Relaxed structures: Hf2Ta3C5

A uniaxial stress strained Hf2Ta3C5 along [1-100]. Positive strain is tensile. Indices refer to the conventional cell of the ordered crystal (R-3m). On the cubic axes of the simpler crystal in which Hf and Ta aren't told apart, [1-100] is of the type <211>. The atoms and the rest of the lattice relaxed, so that the only stress is the imposed one.

Hf2Ta3C5 (R-3m), -1% uniaxial strain along [1-100], relaxed in PBEsol (GPAW):
{"group": "C2/m", "cell": {"a": 5.465, "b": 3.193, "c": 13.187, "beta": 98.09}, "sites": [["C", "2d", 0, 0.5, 0.5], ["C", "4i", 0.097, 0, 0.2914], ["C", "4i", 0.199, 0.5, 0.0975], ["Hf", "4i", 0.2009, 0, 0.6028], ["Ta", "2a", 0, 0, 0], ["Ta", "4i", 0.1014, 0.5, 0.805]]}

Hf2Ta3C5 (R-3m), -0.5% uniaxial strain along [1-100], relaxed in PBEsol (GPAW):
{"group": "C2/m", "cell": {"a": 5.493, "b": 3.19, "c": 13.169, "beta": 98.06}, "sites": [["C", "2d", 0, 0.5, 0.5], ["C", "4i", 0.0971, 0, 0.2914], ["C", "4i", 0.1991, 0.5, 0.0975], ["Hf", "4i", 0.2009, 0, 0.6028], ["Ta", "2a", 0, 0, 0], ["Ta", "4i", 0.1015, 0.5, 0.805]]}

Hf2Ta3C5 (R-3m), +0.5% uniaxial strain along [1-100], relaxed in PBEsol (GPAW):
{"group": "C2/m", "cell": {"a": 5.548, "b": 3.185, "c": 13.135, "beta": 98.03}, "sites": [["C", "2d", 0, 0.5, 0.5], ["C", "4i", 0.0972, 0, 0.2913], ["C", "4i", 0.1992, 0.5, 0.0974], ["Hf", "4i", 0.2009, 0, 0.6029], ["Ta", "2a", 0, 0, 0], ["Ta", "4i", 0.1016, 0.5, 0.8051]]}

Hf2Ta3C5 (R-3m), +1% uniaxial strain along [1-100], relaxed in PBEsol (GPAW):
{"group": "C2/m", "cell": {"a": 5.576, "b": 3.182, "c": 13.118, "beta": 98.02}, "sites": [["C", "2d", 0, 0.5, 0.5], ["C", "4i", 0.0972, 0, 0.2913], ["C", "4i", 0.1993, 0.5, 0.0974], ["Hf", "4i", 0.2009, 0, 0.6029], ["Ta", "2a", 0, 0, 0], ["Ta", "4i", 0.1017, 0.5, 0.8051]]}

Hf2Ta3C5 (R-3m), +1% uniaxial strain along [1-100], other dimensions held, relaxed in PBEsol (GPAW):
{"group": "C2/m", "cell": {"a": 5.576, "b": 3.187, "c": 13.154, "beta": 98.12}, "sites": [["C", "2d", 0, 0.5, 0.5], ["C", "4i", 0.0973, 0, 0.2913], ["C", "4i", 0.1993, 0.5, 0.0974], ["Hf", "4i", 0.2009, 0, 0.6029], ["Ta", "2a", 0, 0, 0], ["Ta", "4i", 0.1016, 0.5, 0.8051]]}
